Orthorhombic HfNb2AlC4 from first principles

HfNb2AlC4 was derived from HfZr2AlC4 (Pmmm; itself made from HfZrC2 by substitution) by replacing Zr by Nb.

We optimised the atoms and lattice with plane-wave r2SCAN in our DFT code, keeping the symmetry. For comparison we relaxed it with PBEsol (our DFT code) and the machine-learned potential PET-OMAD-S.

Computing times, on virtual CPUs of a shared AMD EPYC server
Method | k-points | One run
r2SCAN (our DFT code) | 11×8×5 | 57 s on 1 CPU
PBEsol (our DFT code) | 11×8×5 | 45 s on 1 CPU
r2SCAN-L (VASP) | 11×8×5 | not given
LAK (VASP) | 11×8×5 | not given
HSE06 (our DFT code) | 9×7×4 | 72 s on 2 CPUs
PET-OMAD-S | n/a | under 1 s on 1 CPU
PBEsol+DMFT (w2dynamics) | 12×8×6 | not given
One run is the wall time to compute the 8-atom cell from scratch, at fixed geometry with those k-points, plus any analysis of its bands, orbitals and charges, which differs between methods. DMFT's k-points and times are for primitive cells, which can have fewer atoms, and one run covers its bands and all the iterations of its loop.

The formation energy's elemental references include diamond-cubic C. The resistivity is only the part that phonons cause in a perfect, ordered crystal, by the Boltzmann equation with harmonic phonons and no thermal expansion. In tests, half of 74 compounds measured 1.1 to 2 times r2SCAN's value, or 1.2 to 2.1 times PBEsol's, in part from their defects. A quarter measured more, carbides often several times as much, and a few about a third less than was computed. Spin-orbit coupling is left out, and can matter with Hf: in tests with Ta, W, Re, Ir and Pt, leaving it out put the resistivity 4 to 36% low. The mean over directions is the inverse of the mean conductivity, and is near a polycrystal's value.

Orthorhombic, Pmmm (No. 47), with a = 3.167 Å, b = 4.489 Å, c = 6.288 Å
C 1e (0, 1/2, 0), 2s (1/2, 0, 0.239), 1g (0, 1/2, 1/2)
Al 1a (0, 0, 0)
Nb 2t (1/2, 1/2, 0.243)
Hf 1c (0, 0, 1/2)

Method | Formation energy (eV/atom) | Volume per atom (Å³) | Resistivity from phonons at 300 K (mean over directions), in μΩ cm | Bulk modulus (GPa)
r2SCAN | −0.551 | 11.17 | 30.8 | n/a
PBEsol | −0.455 | 10.97 | 25.9 | 273
PET-OMAD-S | −0.460 | 10.99 | n/a | 258

It has no band gap in r2SCAN, and the states at the Fermi level are mainly Nb d and C p. It has none in HSE06 either. Dynamical mean-field theory (PBEsol+DMFT in w2dynamics; U = 3 eV and J = 0.48 eV on Nb d) describes the paramagnet at 600 K. Such results depend on U and J. The paramagnet is a Fermi liquid. It has a mass enhancement of 1.0 and no large unscreened d moment.

At 0 K, r2SCAN finds no imaginary vibration in a supercell of 192 atoms.